Crystal record: Rb2K2Cr2O5 (P21/c)

The starting structure is that of K4Fe2O5 (P21/c), with Fe replaced by Cr, and the K on one of its sites replaced by Rb.

Method
VASP relaxed the atoms and the lattice in PBE+U, with PBE PAW potentials (O, K_sv, Cr_pv, Rb_sv), a 520 eV cutoff, Gaussian smearing of 0.05 eV, U = 3.7 eV on Cr d and 4×4×2 k-points along the computed cell's own vectors. r2SCAN was run once at that geometry, with no U, from the same starting spins. Its potential for Cr has the 3p shell in the core. The spins are collinear and spin–orbit coupling is left out, so no moment has an orbital part. An atom's moment is the part within a sphere round it, so the atoms' moments needn't add up to the cell's. In a test, such moments on V to Ni lay typically 0.2 to 0.4 μB from measured ordered moments. In a test, a search of spin orders like the one below ended with antiparallel spins for three in four known antiferromagnets, and with parallel ones for seven in eight ferromagnets.

Computing times, on virtual CPUs of a shared Intel Xeon server
Method | k-points | Work | Runs | Total CPU time
PBE+U (VASP) | 4×4×2 | 1 cell of 22 atoms, relaxed | 5 | 4.1 h
r2SCAN (VASP) | 4×4×2 | 1 cell of 22 atoms, fixed geometry | 1 | 76 min
A total includes any relaxation, mostly from another method's geometry, and further runs for band edges, spin states, other properties or references, whose cells and meshes can differ.

The PBE+U formation energy is against the pure elements, each relaxed by the same method but with no U on Cr. It includes the fitted corrections of Wang et al. (2021) that the Materials Project uses: −0.687 eV for each O and −1.999 eV for each Cr. In a test on known compounds, such values lay typically 0.05 eV per atom from measured enthalpies, and over 0.18 in one case of ten. It doesn't show whether the crystal is stable against other compounds.

Results
Net spin moment of the 22-atom cell: PBE+U gives 12.00 μB, r2SCAN gives 12.00 μB
Formation energy: PBE+U gives −1.766 eV/atom
Volume: PBE+U gives 18.77 Å³ per atom

In PBE+U the state given has parallel spins, and a gap at the computed k-points. Its spins started with sizes of 4 μB on Cr. The crystal was first relaxed from a start with parallel spins, and two other patterns of signs were then tried at that geometry. The first state is the one given. The nearest other had antiparallel spins that cancel, and lay within 1 meV per atom of Cr of it, above or below. So small a difference leaves the true order open. The relaxation kept the symmetry of the atoms and their starting spins. Any distortions of under 0.02 Å were then averaged out.

Structure
The crystal is monoclinic, P21/c (No. 14), with a = 6.535 Å, b = 6.285 Å, c = 10.398 Å, β = 104.8°. These and the sites are of the conventional cell, and the computed one has 22 atoms.

Element | Site | Position | Spin moment in PBE+U (μB) | Spin moment in r2SCAN (μB)
O | 4e | 0.4187, 0.1240, 0.2622 | −0.06 | −0.06
O | 4e | 0.1472, 0.7498, 0.0920 | −0.03 | 0.00
O | 2b | 1/2, 0, 0 | −0.02 | −0.02
K | 4e | 0.2747, 0.3700, 0.0247 | 0.00 | 0.00
Cr | 4e | 0.5882, 0.3733, 0.3477 | 2.95 | 2.90
Rb | 4e | 0.0845, 0.5915, 0.3330 | 0.00 | 0.00